Crystal record: La2CuSnO6 (R-3)

La2CuSnO6 was modelled from La2ZnSnO6 (R-3) by replacing Zn by Cu.

How was it computed?
Structure relaxed by PBE in the program VASP. Relaxed separately: the machine-learned potential SevenNet-l3i5.

Computing times, on virtual CPUs of a shared server
Method | k-points | One run
PBE (VASP) | 7×7×7 | 3.7 min on 6 CPUs
SevenNet-l3i5 | n/a | under 1 s on 1 CPU
One run is the wall time to compute the 10-atom cell from scratch, at fixed geometry with those k-points, plus any analysis of its bands, orbitals and charges, which differs between methods.

A machine-learned potential finds that this structure, once disturbed, distorts and gains at least 36 meV per atom. The density of states is a broadened average over interpolated bands, and can be 20% or more from the value at the Fermi level itself. PBE often misses the gap of magnetic compounds like this one. The spins were started parallel, and another order may lie lower.

What does the calculation predict?
Formation energy (eV/atom): PBE gives −2.287, SevenNet-l3i5 gives −2.279
Spin moment per atom (μB): PBE gives 0.10
Volume per atom (Å³): PBE gives 13.32, SevenNet-l3i5 gives 13.34
Density of states at E_F (states/eV per atom): PBE gives 0.30

It has no band gap in PBE, and the states at the Fermi level are mainly Cu d and O p.

What is known of its stability?
At 0 K, SevenNet-l3i5 finds it unstable, with imaginary vibration at the zone centre (down to 43i cm⁻¹).

Where are the atoms?
The crystal is trigonal (R-3). Its primitive cell in POSCAR format:
La2CuSnO6
1.0
2.8994 1.674 4.5752
-2.8994 1.674 4.5752
0 -3.3479 4.5752
O Cu Sn La
6 1 1 2
Direct
0.7531 0.3392 0.1581
0.1581 0.7531 0.3392
0.3392 0.1581 0.7531
0.2469 0.6608 0.8419
0.6608 0.8419 0.2469
0.8419 0.2469 0.6608
0.5 0.5 0.5
0 0 0
0.7481 0.7481 0.7481
0.2519 0.2519 0.2519